Relaxed structures: TiPBr

Sheets with different numbers of (0001) layers were taken from layered TiPBr, stacked as in the bulk. Indices refer to the conventional cell of the ordered crystal (P3m1). Each sheet stands free in vacuum, and its atoms and in-plane lattice relaxed.

TiPBr (P3m1), relaxed in r2SCAN+D3(BJ)-ATM (our DFT code):
{"group": "P3m1", "cell": {"a": 3.54, "c": 6.106}, "sites": [["Br", "1c", "2/3", "1/3", 0.7395], ["P", "1b", "1/3", "2/3", 0.231], ["Ti", "1a", 0, 0, 0.0294]]}

A sheet of TiPBr (P3m1), 1 layer, relaxed in r2SCAN+D3(BJ) (our DFT code):
3
Lattice="3.5459 0 0 -1.773 3.0709 0 0 0 16.0376" pbc="T T F"
P 1.773 1.024 6.515
Ti 0 0 7.736
Br 0 2.047 9.523

A sheet of TiPBr (P3m1), 1 layer, relaxed in rVV10 (VASP):
3
Lattice="3.5842 0 0 -1.7921 3.104 0 0 0 16.0376" pbc="T T F"
P 1.792 1.035 6.501
Ti 0 0 7.727
Br 0 2.069 9.546

A sheet of TiPBr (P3m1), 1 layer, relaxed in r2SCAN+D3(BJ)-ATM (our DFT code):
3
Lattice="3.5475 0 0 -1.7737 3.0722 0 0 0 16.0376" pbc="T T F"
P 1.774 1.024 6.517
Ti 0 0 7.736
Br 0 2.048 9.522

A sheet of TiPBr (P3m1), 2 layers, relaxed in r2SCAN+D3(BJ) (our DFT code):
6
Lattice="3.54 0 0 -1.77 3.0657 0 0 0 22.12" pbc="T T F"
P 1.77 1.022 6.51
Ti 0 0 7.734
Br 0 2.044 9.516
P 1.77 1.022 12.599
Ti 0 0 13.826
Br 0 2.044 15.61

A sheet of TiPBr (P3m1), 2 layers, relaxed in rVV10 (VASP):
6
Lattice="3.5813 0 0 -1.7907 3.1015 0 0 0 22.12" pbc="T T F"
P 1.791 1.034 6.481
Ti 0 0 7.709
Br 0 2.068 9.526
P 1.791 1.034 12.598
Ti 0 0 13.833
Br 0 2.068 15.649

A sheet of TiPBr (P3m1), 2 layers, relaxed in r2SCAN+D3(BJ)-ATM (our DFT code):
6
Lattice="3.544 0 0 -1.772 3.0692 0 0 0 22.12" pbc="T T F"
P 1.772 1.023 6.493
Ti 0 0 7.714
Br 0 2.046 9.497
P 1.772 1.023 12.62
Ti 0 0 13.844
Br 0 2.046 15.628

A sheet of TiPBr (P3m1), 3 layers, relaxed in r2SCAN+D3(BJ) (our DFT code):
9
Lattice="3.5378 0 0 -1.7689 3.0638 0 0 0 28.2025" pbc="T T F"
P 1.769 1.021 6.511
Ti 0 0 7.736
Br 0 2.043 9.519
P 1.769 1.021 12.595
Ti 0 0 13.823
Br 0 2.043 15.601
P 1.769 1.021 18.679
Ti 0 0 19.907
Br 0 2.043 21.692

A sheet of TiPBr (P3m1), 3 layers, relaxed in rVV10 (VASP):
9
Lattice="3.5807 0 0 -1.7903 3.101 0 0 0 28.2025" pbc="T T F"
P 1.79 1.034 6.468
Ti 0 0 7.696
Br 0 2.067 9.513
P 1.79 1.034 12.579
Ti 0 0 13.814
Br 0 2.067 15.627
P 1.79 1.034 18.694
Ti 0 0 19.928
Br 0 2.067 21.744

A sheet of TiPBr (P3m1), 3 layers, relaxed in r2SCAN+D3(BJ)-ATM (our DFT code):
9
Lattice="3.5427 0 0 -1.7714 3.0681 0 0 0 28.2025" pbc="T T F"
P 1.771 1.023 6.472
Ti 0 0 7.695
Br 0 2.045 9.477
P 1.771 1.023 12.596
Ti 0 0 13.822
Br 0 2.045 15.602
P 1.771 1.023 18.722
Ti 0 0 19.947
Br 0 2.045 21.731

A sheet of TiPBr (P3m1), 5 layers, relaxed in r2SCAN+D3(BJ) (our DFT code):
15
Lattice="3.5362 0 0 -1.7681 3.0624 0 0 0 40.3674" pbc="T T F"
P 1.768 1.021 6.494
Ti 0 0 7.724
Br 0 2.042 9.503
P 1.768 1.021 12.589
Ti 0 0 13.819
Br 0 2.042 15.594
P 1.768 1.021 18.677
Ti 0 0 19.908
Br 0 2.042 21.683
P 1.768 1.021 24.767
Ti 0 0 25.997
Br 0 2.042 27.772
P 1.768 1.021 30.858
Ti 0 0 32.087
Br 0 2.042 33.872

A sheet of TiPBr (P3m1), 5 layers, relaxed in rVV10 (VASP):
15
Lattice="3.58 0 0 -1.79 3.1003 0 0 0 40.3674" pbc="T T F"
P 1.79 1.033 6.44
Ti 0 0 7.67
Br 0 2.067 9.486
P 1.79 1.033 12.554
Ti 0 0 13.79
Br 0 2.067 15.601
P 1.79 1.033 18.662
Ti 0 0 19.898
Br 0 2.067 21.709
P 1.79 1.033 24.769
Ti 0 0 26.005
Br 0 2.067 27.816
P 1.79 1.033 30.886
Ti 0 0 32.121
Br 0 2.067 33.937

A sheet of TiPBr (P3m1), 5 layers, relaxed in r2SCAN+D3(BJ)-ATM (our DFT code):
15
Lattice="3.5418 0 0 -1.7709 3.0673 0 0 0 40.3674" pbc="T T F"
P 1.771 1.022 6.44
Ti 0 0 7.667
Br 0 2.045 9.446
P 1.771 1.022 12.566
Ti 0 0 13.793
Br 0 2.045 15.57
P 1.771 1.022 18.678
Ti 0 0 19.905
Br 0 2.045 21.681
P 1.771 1.022 24.792
Ti 0 0 26.019
Br 0 2.045 27.796
P 1.771 1.022 30.919
Ti 0 0 32.144
Br 0 2.045 33.928
